Crystal record: Cd2Ge5SeTe6 (R3m)

This crystal was built from Sn2Ge5SeTe6 (R3m; itself made from GeTe by substitution) by replacing Sn by Cd.

r2SCAN: meta-GGA DFT (VASP), gave the structure
HSE06: hybrid DFT (VASP), at the r2SCAN geometry
PBEsol: plane-wave DFT (VASP), relaxed for itself
PET-OMAD-S: machine-learned potential, relaxed for itself

Computing times, on virtual CPUs of a shared Intel Xeon server
Method | k-points | One run
r2SCAN (VASP) | 7×7×7 | 3.2 min on 16 CPUs
PBEsol (VASP) | 7×7×7 | 3.3 min on 8 CPUs
HSE06 (VASP) | 4×4×4 | 66 min on 16 CPUs
PET-OMAD-S | n/a | under 1 s on 1 CPU
One run is the wall time to compute the 14-atom cell from scratch, at fixed geometry with those k-points, plus any analysis of its bands, orbitals and charges, which differs between methods.

A machine-learned potential finds that this structure, once disturbed, distorts and gains at least 28 meV per atom. Spin-orbit coupling is left out of the properties listed below, though the crystal holds Te.

The crystal is trigonal (R3m). Its primitive cell in fractional coordinates:
a, b, c = 4.222, 4.222, 24.599 Å; α, β, γ = 94.92°, 94.92°, 60°
Ge 0.0014 0.0014 0.0043
Ge 0.2866 0.2866 0.8599
Ge 0.5719 0.5719 0.7156
Ge 0.8569 0.8569 0.5707
Ge 0.7158 0.7158 0.1475
Se 0.4983 0.4983 0.4948
Cd 0.1482 0.1482 0.4446
Cd 0.4323 0.4323 0.2969
Te 0.6405 0.6405 0.9214
Te 0.9259 0.9259 0.7776
Te 0.2111 0.2111 0.6332
Te 0.7861 0.7861 0.3584
Te 0.0698 0.0698 0.2095
Te 0.3552 0.3552 0.0656

At 0 K, PET-OMAD-S finds it unstable, with imaginary vibration at the zone centre (down to 50i cm⁻¹).

Property | r2SCAN | HSE06 | PBEsol | PET-OMAD-S
Band gap (eV) | 0.23 | 0.48 | 0.00 | n/a
Formation energy (eV/atom) | −0.146 | n/a | −0.164 | −0.165
Volume per atom (Å³) | 26.99 | n/a | 25.47 | 25.46